Relaxed structures: Pb2NiN2

In Pb2NiN2, every Ni atom was replaced by Fe, Co or Zn. Each began in the structure of Pb2NiN2, and the atoms and the lattice relaxed within its symmetry.

Pb2NiN2 (I4/mmm), unstable to distortion according to a learned potential, relaxed in PBEsol (VASP):
{"group": "I4/mmm", "cell": {"a": 3.787, "c": 11.669}, "sites": [["N", "4e", 0, 0, 0.3506], ["Ni", "2b", 0, 0, 0.5], ["Pb", "4e", 0, 0, 0.1447]]}

Pb2FeN2 (I4/mmm), spin-polarized, not the ground state, unstable to distortion according to a learned potential, relaxed in PBEsol (VASP):
{"group": "I4/mmm", "cell": {"a": 3.795, "c": 11.642}, "sites": [["Fe", "2b", 0, 0, 0.5], ["N", "4e", 0, 0, 0.3446], ["Pb", "4e", 0, 0, 0.1435]]}

Pb2ZnN2 (I4/mmm), unstable to distortion according to a learned potential, relaxed in PBEsol (VASP):
{"group": "I4/mmm", "cell": {"a": 3.878, "c": 11.872}, "sites": [["N", "4e", 0, 0, 0.3453], ["Pb", "4e", 0, 0, 0.1531], ["Zn", "2b", 0, 0, 0.5]]}
